Relaxed structures: MgAg2GeTe4

In MgAg2GeTe4, a fraction x of the Ge atoms was replaced by Si. Every composition used one cell of 16 atoms with 2 of these sites, and the atoms and the lattice relaxed.

MgAg2GeTe4 (C2), relaxed in PBEsol (GPAW):
{"group": "C2", "cell": {"a": 8.916, "b": 12.431, "c": 6.306, "beta": 134.98}, "sites": [["Ag", "2a", 0, 0.9999, 0], ["Ag", "2b", 0, 0.25, 0.5], ["Ge", "2a", 0, 0.5001, 0], ["Mg", "2b", 0, 0.7501, 0.5], ["Te", "4c", 0.2363, 0.379, 0.9918], ["Te", "4c", 0.2445, 0.621, 0.4809]]}

MgAg2SiTe4 (C2), relaxed in PBEsol (GPAW):
{"group": "C2", "cell": {"a": 8.87, "b": 12.296, "c": 6.273, "beta": 134.97}, "sites": [["Ag", "2a", 0, 0.9999, 0], ["Ag", "2b", 0, 0.25, 0.5], ["Mg", "2b", 0, 0.7501, 0.5], ["Si", "2a", 0, 0.5001, 0], ["Te", "4c", 0.2305, 0.3816, 0.9925], ["Te", "4c", 0.2379, 0.6183, 0.4685]]}
